Monoclinic Ag2SnBiTe4 from first principles

The starting structure is a calculated one from the Alexandria database (agm004820027).

Method
Structure relaxed by r2SCAN in the program VASP. Relaxed separately: PBEsol (VASP), the machine-learned potential PET-MAD-S 1.6 and MS-B86bl (VASP).

Computing times, on virtual CPUs of a shared Intel Xeon server
Method | k-points | One run
r2SCAN (VASP) | 6×9×6 | not given
r2SCAN (GPAW) | 6×9×6 | 5.7 min on 8 CPUs
PBEsol (VASP) | 6×9×6 | not given
MS-B86bl (VASP) | 6×9×6 | not given
PET-MAD-S 1.6 | n/a | under 1 s on 1 CPU
One run is the wall time to compute the 8-atom cell from scratch, at fixed geometry with those k-points, plus any analysis of its bands, orbitals and charges, which differs between methods.

MS-B86bl is a meta-GGA “made simple”, meant for molecules on metals. The density of states is a broadened average over interpolated bands, and can be 20% or more from the value at the Fermi level itself.

Properties
Formation energy (eV/atom): r2SCAN gives −0.185, PBEsol gives −0.158, PET-MAD-S 1.6 gives −0.191, MS-B86bl gives −0.153
Volume per atom (Å³): r2SCAN gives 28.67, PBEsol gives 27.38, PET-MAD-S 1.6 gives 29.01, MS-B86bl gives 28.02
Bulk modulus (GPa): PET-MAD-S 1.6 gives 45
Density of states at E_F (states/eV per atom): r2SCAN gives 0.22, PBEsol gives 0.27, MS-B86bl gives 0.26

It has no band gap in r2SCAN.

Stability
At 0 K, PET-MAD-S 1.6 finds no imaginary vibration in a supercell of 16 atoms.

Structure
{"space_group": "P2/m (No. 10)", "abc_angstrom": [7.443, 4.339, 7.546], "angles": [90, 109.73, 90], "sites": [["Ag", "1a", 0, 0, 0], ["Ag", "1f", 0, 0.5, 0.5], ["Sn", "1g", 0.5, 0, 0.5], ["Te", "2m", 0.2342, 0, 0.7411], ["Te", "2n", 0.2355, 0.5, 0.2481], ["Bi", "1e", 0.5, 0.5, 0]]}